Relaxed structures: SiS2

In SiS2, a fraction x of the Si atoms was replaced by Ge. Every composition used one cell of 12 atoms with 4 of these sites, and the atoms and the lattice relaxed.

SiS2 (P21/c), relaxed in r2SCAN+D3(BJ) (our DFT code):
{"group": "P2_1/c", "cell": {"a": 6.194, "b": 7.798, "c": 5.841, "beta": 103.97}, "sites": [["S", "4e", 0.2282, 0.6068, 0.5117], ["S", "4e", 0.2527, 0.1413, 0.4905], ["Si", "4e", 0.1226, 0.1352, 0.1171]]}

SiS2 (P21/c), relaxed in rVV10 (our DFT code):
{"group": "P2_1/c", "cell": {"a": 6.169, "b": 7.865, "c": 5.895, "beta": 104.03}, "sites": [["S", "4e", 0.2312, 0.6075, 0.5116], ["S", "4e", 0.2578, 0.1399, 0.4939], ["Si", "4e", 0.1257, 0.1353, 0.1195]]}

SiS2 (P21/c), relaxed in LDA (CP2K):
{"group": "P2_1/c", "cell": {"a": 6.011, "b": 7.643, "c": 5.745, "beta": 104.2}, "sites": [["S", "4e", 0.2343, 0.6092, 0.5126], ["S", "4e", 0.2598, 0.1352, 0.5033], ["Si", "4e", 0.1263, 0.1353, 0.1249]]}

Si3GeS8 (P1), relaxed in rVV10 (our DFT code):
12
Lattice="6.1459 0.0217 -0.0057 0.0265 7.9519 0.0129 -1.3681 0.0044 5.7743" pbc="T T T"
S 4.565 5.095 0.049
S 1.428 7.032 0.045
Ge 0.618 1.1 0.712
Si 4.872 5.071 2.188
S 4.084 3.158 2.824
S 0.926 1.141 2.95
S 0.752 4.835 2.921
S 3.891 6.837 2.935
Si -0.048 2.941 3.59
Si 4.179 6.872 5.082
S 3.297 0.815 5.674
S 0.26 2.973 5.719

SiGeS4 (P21), relaxed in r2SCAN+D3(BJ) (our DFT code):
{"group": "P2_1", "cell": {"a": 5.908, "b": 7.97, "c": 6.163, "beta": 102.87}, "sites": [["Ge", "2a", 0.3723, 0.6377, 0.1239], ["S", "2a", 0.2362, 0.8665, 0.2547], ["S", "2a", 0.2388, 0.5995, 0.7594], ["S", "2a", 0.2462, 0.1428, 0.7422], ["S", "2a", 0.2584, 0.3881, 0.2245], ["Si", "2a", 0.1305, 0.3654, 0.873]]}

SiGeS4 (P21), relaxed in rVV10 (our DFT code):
{"group": "P2_1", "cell": {"a": 5.976, "b": 8.029, "c": 6.129, "beta": 103.0}, "sites": [["Ge", "2a", 0.3765, 0.6377, 0.1278], ["S", "2a", 0.239, 0.5997, 0.7539], ["S", "2a", 0.2391, 0.1409, 0.7354], ["S", "2a", 0.2401, 0.8703, 0.2605], ["S", "2a", 0.2571, 0.3858, 0.2271], ["Si", "2a", 0.1268, 0.3656, 0.8688]]}

SiGeS4 (P21), relaxed in LDA (CP2K):
{"group": "P2_1", "cell": {"a": 5.804, "b": 7.801, "c": 5.951, "beta": 103.21}, "sites": [["Ge", "2a", 0.3808, 0.6375, 0.1281], ["S", "2a", 0.2329, 0.1365, 0.7358], ["S", "2a", 0.2367, 0.6019, 0.7529], ["S", "2a", 0.2497, 0.8723, 0.2616], ["S", "2a", 0.2597, 0.3865, 0.2332], ["Si", "2a", 0.1224, 0.3653, 0.8703]]}

SiGe3S8 (P1), relaxed in rVV10 (our DFT code):
12
Lattice="6.112 -0.0202 0.0168 -0.0245 8.0953 -0.0159 -1.3376 -0.007 5.8704" pbc="T T T"
S 1.589 2.887 0.067
S 1.451 7.299 0.056
Si 0.63 1.084 0.742
Ge 4.788 5.131 2.187
S 0.938 1.037 2.879
S 3.94 3.145 2.901
S 3.796 7.034 2.885
S 0.776 4.91 3.01
Ge -0.058 2.904 3.691
Ge 4.125 6.991 5.113
S 3.148 5.088 5.82
S 3.377 0.897 5.876

GeS2 (P21/c), relaxed in r2SCAN+D3(BJ) (our DFT code):
{"group": "P2_1/c", "cell": {"a": 6.124, "b": 8.13, "c": 5.978, "beta": 102.02}, "sites": [["Ge", "4e", 0.1279, 0.1364, 0.1259], ["S", "4e", 0.2382, 0.605, 0.509], ["S", "4e", 0.2592, 0.1351, 0.5012]]}

GeS2 (P21/c), relaxed in rVV10 (our DFT code):
{"group": "P2_1/c", "cell": {"a": 6.098, "b": 8.147, "c": 6.067, "beta": 102.56}, "sites": [["Ge", "4e", 0.1331, 0.1362, 0.1325], ["S", "4e", 0.243, 0.6074, 0.508], ["S", "4e", 0.2671, 0.1302, 0.5102]]}

GeS2 (P21/c), relaxed in LDA (CP2K):
{"group": "P2_1/c", "cell": {"a": 5.862, "b": 7.947, "c": 5.862, "beta": 102.05}, "sites": [["Ge", "4e", 0.1309, 0.1365, 0.1344], ["S", "4e", 0.2483, 0.606, 0.5099], ["S", "4e", 0.2651, 0.1286, 0.5141]]}
